MnHgO2 (R-3m)

This crystal was modelled from CdHgO2 (R-3m) by replacing Cd by Mn.

Method
The geometry is from r2SCAN (our DFT code, 500 eV cutoff) under symmetry constraints. Values from the hybrid HSE06 (our DFT code) follow a separate relaxation.

Computing times, on virtual CPUs of a shared AMD EPYC server
Method | k-points | One run
r2SCAN (our DFT code) | 12×12×12 | 90 s on 1 CPU
r2SCAN (VASP) | 12×12×12 | not given
r2SCAN+rVV10 (VASP) | 12×12×12 | not given
r2SCAN+SOC (VASP) | 12×12×12 | not given
HSE06 (our DFT code) | 11×11×11 | 37 s on 12 CPUs
PBEsol+DMFT (w2dynamics) | 16×16×16 | not given
One run is the wall time to compute the 4-atom cell from scratch, at fixed geometry with those k-points, plus any analysis of its bands, orbitals and charges, which differs between methods. DMFT's k-points and times are for primitive cells, which can have fewer atoms, and one run covers its bands and all the iterations of its loop.

The cell's proportions changed by 47% as it relaxed. A machine-learned potential finds that this structure, once disturbed, distorts and gains at least 15 meV per atom. Relaxed with r2SCAN (VASP) in place of r2SCAN (our DFT code), this cell has proportions that differ by 2%, so its geometry is uncertain. The formation energy's elemental references include antiferromagnetic fcc Mn. HSE06 tends to make a metal's bands too wide and its moments too large, so a GGA is often nearer to measurement. Bulk MnHgO2 was computed with parallel spins. At its relaxed geometry under PBEsol, the lower of two antiparallel starts ends within 15 meV per magnetic atom, so the true order is left open.

Properties
Property | r2SCAN | HSE06
Formation energy (eV/atom) | −1.472 | −1.178
Spin moment per atom (μB) | 0.68 | 0.80
Volume per atom (Å³) | 13.48 | 14.38

It has no band gap in r2SCAN, and the states at the Fermi level are mainly Mn d. It has none in HSE06 either. In VASP, r2SCAN gives a spin moment per atom of 0.82 μB and a volume per atom of 13.86 Å³. Local-orbital LDA in the program SIESTA disagrees on the volume per atom, giving 11.85 Å³. Dynamical mean-field theory (PBEsol+DMFT in w2dynamics; U = 6.8 eV and J = 0.76 eV on Mn d; a static U of 8 eV on O p) describes the paramagnet at 600 K. Such results depend on U and J, and some true Mott insulators stay metals. The paramagnet is a metal whose carriers scatter strongly off the large moments of Mn, so no mass enhancement is given. It has unscreened d moments of up to 2.9 μB.

Stability
At 0 K, r2SCAN finds no imaginary vibration at the zone centre, though r2SCAN in the program VASP finds a vibration that is very soft or unstable.

Structure
data_MnHgO2
_symmetry_space_group_name_H-M 'R-3m'
_symmetry_Int_Tables_number 166
_cell_length_a 2.867
_cell_length_b 2.867
_cell_length_c 22.721
_cell_angle_alpha 90
_cell_angle_beta 90
_cell_angle_gamma 120
loop_
_atom_site_label
_atom_site_fract_x
_atom_site_fract_y
_atom_site_fract_z
O1 0 0 0.1241
Mn1 0 0 0.5
Hg1 0 0 0